Relaxed structures: Ge4Si

One point defect at a time was put into Ge4Si: Ge vacancy (site 2 of 4); Si-on-Ge antisite (site 4 of 4); Si interstitial. The perfect cell has 30 atoms. Its lattice was held, and the atoms relaxed.

A neutral Ge vacancy (site 2 of 4) in Ge4Si (C2/m), 30-atom cell, relaxed in PBE (GPAW):
29
Lattice="6.0519 -3.4941 0 0 6.9881 0 -2.0173 1.1647 16.4463" pbc="T T T"
Si -0.018 0.011 1.146
Si 4.036 0.009 1.14
Si 2.01 3.488 1.14
Ge 2.015 -1.163 1.933
Ge -0.003 2.337 1.957
Ge 4.027 2.329 1.957
Ge 2.043 -1.18 4.474
Ge 0.013 2.329 4.489
Ge 4.042 2.319 4.489
Ge 4.07 -2.35 5.38
Ge 2.018 1.141 5.36
Ge 0.021 4.67 5.36
Ge 4.107 -2.371 7.92
Ge 2.024 1.126 7.889
Ge 0.037 4.672 7.889
Ge 4.071 -0.015 8.728
Ge 2.048 3.47 8.728
Ge 0.057 -0.033 8.944
Ge 4.02 0.041 11.241
Ge 1.975 3.486 11.241
Ge 1.646 -0.95 11.771
Ge -0.045 1.949 11.839
Ge 4.342 2.558 11.839
Ge 1.966 -1.135 14.349
Ge -0.023 2.316 14.389
Ge 4.034 2.356 14.389
Si 4.002 -2.31 15.197
Si 2.003 1.176 15.19
Si -0.017 4.665 15.19

A neutral Si-on-Ge antisite (site 4 of 4) in Ge4Si (C2/m), 30-atom cell, relaxed in PBE (GPAW):
30
Lattice="6.0519 -3.4941 0 0 6.9881 0 -2.0173 1.1647 16.4463" pbc="T T T"
Si 4.035 0.041 1.197
Si 2.052 3.474 1.197
Si -0.035 6.968 1.197
Ge 2.017 -1.164 1.97
Ge -0.001 2.33 1.97
Si 4.034 2.33 1.966
Ge 4.035 2.329 4.416
Ge 2.018 -1.165 4.463
Ge 0 2.329 4.463
Ge 2.024 1.168 5.298
Ge -0.005 4.662 5.298
Ge 4.035 4.651 5.298
Ge 2.022 1.168 7.792
Ge -0.003 4.66 7.792
Ge 4.034 4.653 7.792
Ge 0.002 0.002 8.641
Ge 4.034 -0.003 8.641
Ge 2.015 3.496 8.646
Ge 0 0.001 11.135
Ge 4.034 -0.001 11.135
Ge 2.015 3.495 11.142
Ge 2.017 -1.161 11.988
Ge -0.003 2.328 11.988
Ge 4.036 2.328 11.984
Ge 2.018 -1.162 14.487
Ge -0.002 2.327 14.487
Ge 4.038 2.327 14.484
Si 2.018 1.171 15.277
Si 0.005 4.656 15.277
Si 4.029 4.655 15.277

A neutral Si interstitial in Ge4Si (C2/m), 30-atom cell, relaxed in PBE (GPAW):
31
Lattice="6.0519 -3.4941 0 0 6.9881 0 -2.0173 1.1647 16.4463" pbc="T T T"
Si 0.027 -0.016 1.226
Si 4.003 -0.014 1.216
Si 2.013 3.529 1.216
Ge -0.006 2.333 1.947
Ge 4.028 2.333 1.947
Ge 2.018 -1.165 2.044
Ge 0.01 2.327 4.436
Ge 4.041 2.322 4.436
Ge 2.031 -1.173 4.503
Ge 4.06 -2.344 5.282
Ge 2.02 1.164 5.284
Ge 0.002 4.657 5.284
Ge 4.063 -2.346 7.758
Ge 1.983 1.161 7.758
Ge -0.014 4.691 7.758
Ge 4.023 0.001 8.537
Ge 2.011 3.504 8.537
Ge -0.003 0.002 8.696
Ge 4.032 -0.004 11.001
Ge 2.019 3.498 11.001
Ge 0 0 11.25
Ge 2.086 -1.205 11.924
Ge 3.964 2.288 11.918
Ge 0.001 2.411 11.918
Si -0.008 0.005 14.17
Ge 2.288 -1.321 14.428
Ge 3.768 2.172 14.425
Ge 0.003 2.639 14.425
Si -1.807 1.043 15.337
Si 1.806 1.034 15.328
Si 0.007 4.907 15.328
